Relaxed structures: VTiCN

In VTiCN, every V atom was replaced by Hf or Ta. Each began in the structure of VTiCN, and the atoms and the lattice relaxed within its symmetry.

VTiCN (R3m), relaxed in r2SCAN+rVV10 (our DFT code):
{"group": "R3m", "cell": {"a": 2.958, "c": 14.575}, "sites": [["C", "3a", 0, 0, 0.9976], ["N", "3a", 0, 0, 0.5014], ["Ti", "3a", 0, 0, 0.7484], ["V", "3a", 0, 0, 0.2526]]}

VTiCN (R3m), relaxed in HSE06 (our DFT code):
{"group": "R3m", "cell": {"a": 2.942, "c": 14.491}, "sites": [["C", "3a", 0, 0, 0.0024], ["N", "3a", 0, 0, 0.4984], ["Ti", "3a", 0, 0, 0.2519], ["V", "3a", 0, 0, 0.7473]]}

VTiCN (R3m), relaxed in rev-vdW-DF2 (CP2K):
{"group": "R3m", "cell": {"a": 2.963, "c": 14.585}, "sites": [["C", "3a", 0, 0, 0.0023], ["N", "3a", 0, 0, 0.4986], ["Ti", "3a", 0, 0, 0.2514], ["V", "3a", 0, 0, 0.7476]]}

HfTiCN (R3m), relaxed in HSE06 (our DFT code):
{"group": "R3m", "cell": {"a": 3.136, "c": 15.312}, "sites": [["C", "3a", 0, 0, 0.0047], ["Hf", "3a", 0, 0, 0.2505], ["N", "3a", 0, 0, 0.4964], ["Ti", "3a", 0, 0, 0.7483]]}

TaTiCN (R3m), relaxed in r2SCAN+rVV10 (our DFT code):
{"group": "R3m", "cell": {"a": 3.075, "c": 15.151}, "sites": [["C", "3a", 0, 0, 0.002], ["N", "3a", 0, 0, 0.4993], ["Ta", "3a", 0, 0, 0.253], ["Ti", "3a", 0, 0, 0.7457]]}

TaTiCN (R3m), relaxed in HSE06 (our DFT code):
{"group": "R3m", "cell": {"a": 3.068, "c": 15.102}, "sites": [["C", "3a", 0, 0, 0.9975], ["N", "3a", 0, 0, 0.5011], ["Ta", "3a", 0, 0, 0.7471], ["Ti", "3a", 0, 0, 0.2543]]}

TaTiCN (R3m), relaxed in rev-vdW-DF2 (CP2K):
{"group": "R3m", "cell": {"a": 3.077, "c": 15.126}, "sites": [["C", "3a", 0, 0, 0.0016], ["N", "3a", 0, 0, 0.4998], ["Ta", "3a", 0, 0, 0.2527], ["Ti", "3a", 0, 0, 0.7459]]}

HfTiCN (R3m), held on the lattice of VTiCN, relaxed in r2SCAN (our DFT code):
{"group": "R3m", "cell": {"a": 2.963, "c": 14.601}, "sites": [["C", "3a", 0, 0, 0.9947], ["Hf", "3a", 0, 0, 0.7498], ["N", "3a", 0, 0, 0.5047], ["Ti", "3a", 0, 0, 0.2507]]}

HfTiCN (R3m), held on the lattice of VTiCN, relaxed in PBEsol (our DFT code):
{"group": "R3m", "cell": {"a": 2.944, "c": 14.492}, "sites": [["C", "3a", 0, 0, 0.9944], ["Hf", "3a", 0, 0, 0.75], ["N", "3a", 0, 0, 0.5052], ["Ti", "3a", 0, 0, 0.2504]]}

HfTiCN (R3m), held on the lattice of VTiCN, relaxed in HSE06 (our DFT code):
{"group": "R3m", "cell": {"a": 2.942, "c": 14.491}, "sites": [["C", "3a", 0, 0, 0.9941], ["Hf", "3a", 0, 0, 0.7499], ["N", "3a", 0, 0, 0.5054], ["Ti", "3a", 0, 0, 0.2506]]}
